Relaxed structures: FeAl2

In FeAl2, every Al atom was replaced by Ga, In or Tl. Each began in the structure of FeAl2, and the atoms and the lattice relaxed within its symmetry.

FeAl2 (Fddd), relaxed in PBEsol (VASP):
{"group": "Fddd", "origin": 2, "cell": {"a": 4.599, "b": 7.702, "c": 8.51}, "sites": [["Al", "16f", 0.125, 0.2995, 0.125], ["Fe", "8b", 0.125, 0.125, 0.625]]}

FeTl2 (I41/amd), spin-polarized, unstable to distortion according to a learned potential, relaxed in PBEsol (VASP):
{"group": "I4_1/amd", "origin": 2, "cell": {"a": 5.249, "c": 9.898}, "sites": [["Fe", "4b", 0, 0.25, 0.375], ["Tl", "8e", 0, 0.25, 0.103]]}

FeGa2 (Fddd), held on the lattice of FeAl2, relaxed in PBEsol (VASP):
{"group": "Fddd", "origin": 2, "cell": {"a": 4.599, "b": 7.702, "c": 8.511}, "sites": [["Fe", "8b", 0.125, 0.125, 0.625], ["Ga", "16f", 0.125, 0.2983, 0.125]]}
